Relaxed structures: Sr3SeTe2

In Sr3SeTe2, a fraction x of the Sr atoms was replaced by Ba. Every composition used one cell of 12 atoms with 6 of these sites, and the atoms and the lattice relaxed.

Sr3SeTe2 (Immm), relaxed in optPBE-vdW (VASP):
{"group": "Immm", "cell": {"a": 4.645, "b": 6.609, "c": 14.0}, "sites": [["Se", "2d", 0, 0.5, 0], ["Sr", "2a", 0, 0, 0], ["Sr", "4i", 0, 0, 0.3438], ["Te", "4j", 0, 0.5, 0.331]]}

BaSr5Se2Te4 (C2/m), relaxed in PBEsol (our DFT code):
{"group": "C2/m", "cell": {"a": 7.991, "b": 13.88, "c": 7.99, "beta": 109.6}, "sites": [["Ba", "2a", 0, 0, 0], ["Se", "4i", 0.2443, 0.5, 0.2537], ["Sr", "2d", 0, 0.5, 0.5], ["Sr", "4g", 0, 0.3431, 0], ["Sr", "4h", 0, 0.1548, 0.5], ["Te", "8j", 0.2442, 0.327, 0.7449]]}

Ba3Sr3Se2Te4 (C2), relaxed in PBEsol (our DFT code):
{"group": "C2", "cell": {"a": 8.174, "b": 14.12, "c": 8.172, "beta": 110.28}, "sites": [["Ba", "2a", 0, 0.6575, 0], ["Ba", "2b", 0, 0.1561, 0.5], ["Ba", "2b", 0, 0.8417, 0.5], ["Se", "4c", 0.2446, 0.4965, 0.2462], ["Sr", "2a", 0, 0.3436, 0], ["Sr", "2a", 0, 0.9993, 0], ["Sr", "2b", 0, 0.5014, 0.5], ["Te", "4c", 0.2437, 0.3379, 0.7538], ["Te", "4c", 0.2448, 0.1657, 0.2455]]}

Ba3Sr3Se2Te4 (C2), relaxed in optPBE-vdW (VASP):
{"group": "C2", "cell": {"a": 8.322, "b": 14.377, "c": 8.319, "beta": 110.25}, "sites": [["Ba", "2a", 0, 0.6575, 0], ["Ba", "2b", 0, 0.1563, 0.5], ["Ba", "2b", 0, 0.8417, 0.5], ["Se", "4c", 0.2447, 0.4965, 0.2463], ["Sr", "2a", 0, 0.3436, 0], ["Sr", "2a", 0, 0.9993, 0], ["Sr", "2b", 0, 0.5012, 0.5], ["Te", "4c", 0.2438, 0.3383, 0.7541], ["Te", "4c", 0.2449, 0.1654, 0.2457]]}

Ba5SrSe2Te4 (C2/m), relaxed in PBEsol (our DFT code):
{"group": "C2/m", "cell": {"a": 8.299, "b": 14.353, "c": 8.297, "beta": 110.06}, "sites": [["Ba", "2a", 0, 0, 0], ["Ba", "4g", 0, 0.342, 0], ["Ba", "4h", 0, 0.1561, 0.5], ["Se", "4i", 0.2444, 0.5, 0.2528], ["Sr", "2d", 0, 0.5, 0.5], ["Te", "8j", 0.2442, 0.3342, 0.7446]]}

Ba3SeTe2 (Immm), relaxed in r2SCAN (our DFT code):
{"group": "Immm", "cell": {"a": 4.883, "b": 6.946, "c": 14.706}, "sites": [["Ba", "2a", 0, 0, 0], ["Ba", "4i", 0, 0, 0.3431], ["Se", "2d", 0, 0.5, 0], ["Te", "4j", 0, 0.5, 0.3311]]}

Ba3SeTe2 (Immm), relaxed in PBEsol (our DFT code):
{"group": "Immm", "cell": {"a": 4.801, "b": 6.831, "c": 14.468}, "sites": [["Ba", "2a", 0, 0, 0], ["Ba", "4i", 0, 0, 0.3431], ["Se", "2d", 0, 0.5, 0], ["Te", "4j", 0, 0.5, 0.3306]]}

Ba3SeTe2 (started in Immm), relaxed in optPBE-vdW (VASP):
{"group": "C2/m", "cell": {"a": 8.502, "b": 14.731, "c": 4.89, "beta": 125.11}, "sites": [["Ba", "2a", 0, 0, 0], ["Ba", "4g", 0, 0.343, 0], ["Se", "2d", 0, 0.5, 0.5], ["Te", "4h", 0, 0.1691, 0.5]]}
